Relaxed structures: Li3FeN2

Shear strain was applied to Li3FeN2 between [001] and [100]. The strain is the decrease of the right angle between them, in hundredths of a radian. Indices refer to the conventional cell of the ordered crystal (Ibam). Only the atoms relaxed in the strained cells.

Li3FeN2 (Ibam), spin-polarized, relaxed in PBE (VASP):
{"group": "Ibam", "cell": {"a": 4.798, "b": 9.508, "c": 4.657}, "sites": [["Fe", "4a", 0, 0, 0.25], ["Li", "4b", 0, 0.5, 0.25], ["Li", "8g", 0, 0.2569, 0.25], ["N", "8j", 0.2205, 0.1141, 0]]}

Li3FeN2 (Ibam), +1.8% shear strain between [001] and [100], spin-polarized, relaxed in PBE (VASP):
{"group": "C2/c", "cell": {"a": 6.626, "b": 9.508, "c": 4.657, "beta": 133.62}, "sites": [["Fe", "4e", 0, 0.0004, 0.25], ["Li", "4e", 0, 0.2564, 0.75], ["Li", "4e", 0, 0.2573, 0.25], ["Li", "4e", 0, 0.4992, 0.75], ["N", "8f", 0.2205, 0.1141, 0.7191]]}

Li3FeN2 (Ibam), +3.6% shear strain between [001] and [100], spin-polarized, relaxed in PBE (VASP):
{"group": "C2/c", "cell": {"a": 6.566, "b": 9.508, "c": 4.658, "beta": 133.09}, "sites": [["Fe", "4e", 0, 0.0008, 0.25], ["Li", "4e", 0, 0.256, 0.75], ["Li", "4e", 0, 0.2577, 0.25], ["Li", "4e", 0, 0.4984, 0.75], ["N", "8f", 0.2205, 0.1142, 0.7177]]}

Li3FeN2 (Ibam), +5.4% shear strain between [001] and [100], spin-polarized, relaxed in PBE (VASP):
{"group": "C2/c", "cell": {"a": 6.506, "b": 9.508, "c": 4.659, "beta": 132.55}, "sites": [["Fe", "4e", 0, 0.0012, 0.25], ["Li", "4e", 0, 0.2555, 0.75], ["Li", "4e", 0, 0.258, 0.25], ["Li", "4e", 0, 0.4976, 0.75], ["N", "8f", 0.2203, 0.1142, 0.7161]]}
